Orthorhombic Ta3C2 from first principles

Ta3C2 was modelled from Cr3C2 (Cmcm) by replacing Cr by Ta.

Structure relaxed by PBEsol in our DFT code. Relaxed separately: the hybrid HSE06 (our DFT code), the machine-learned potential SevenNet-l3i5 and the hybrid HISS (our DFT code).

Computing times, on virtual CPUs of a shared AMD EPYC server
Method | k-points | One run
PBEsol (our DFT code) | 12×12×5 | 61 s on 1 CPU
r2SCAN (VASP) | 12×12×5 | not given
HSE06 (our DFT code) | 11×11×5 | 40 s on 12 CPUs
HISS (our DFT code) | 11×11×5 | 52 s on 8 CPUs
SevenNet-l3i5 | n/a | under 1 s on 1 CPU
One run is the wall time to compute the 10-atom cell from scratch, at fixed geometry with those k-points, plus any analysis of its bands, orbitals and charges, which differs between methods.

A machine-learned potential finds that this structure, once disturbed, distorts and gains at least 22 meV per atom. The formation energy's elemental references include diamond-cubic C. HSE06 tends to make a metal's bands too wide and its moments too large, so a GGA is often nearer to measurement. HISS tends to make a metal's bands too wide and its moments too large, so a GGA is often nearer to measurement. HISS is a doubly range-separated hybrid on PBE, with exact exchange only at middle range. The density of states is a broadened average over interpolated bands, and can be 20% or more from the value at the Fermi level itself.

Property | PBEsol | HSE06 | SevenNet-l3i5 | HISS
Formation energy (eV/atom) | −0.524 | −0.573 | −0.456 | n/a
Volume per atom (Å³) | 12.26 | 12.37 | 12.64 | 12.26
Density of states at E_F (states/eV per atom) | 0.39 | 0.32 | n/a | 0.31

It has no band gap in PBEsol, and the states at the Fermi level are mainly Ta d. It has none in HSE06 or HISS either.

A sample of this composition has been made, with a cell that fits R-3m (Gusev et al., 2007).

At 0 K, SevenNet-l3i5 finds it unstable against strain.

data_Ta3C2
_symmetry_space_group_name_H-M 'Cmcm'
_symmetry_Int_Tables_number 63
_cell_length_a 3.099
_cell_length_b 10.128
_cell_length_c 7.811
_cell_angle_alpha 90
_cell_angle_beta 90
_cell_angle_gamma 90
loop_
_atom_site_label
_atom_site_fract_x
_atom_site_fract_y
_atom_site_fract_z
C1 0 0 0
C2 0 0.2579 0.25
Ta1 0 0.0893 0.75
Ta2 0 0.6382 0.0733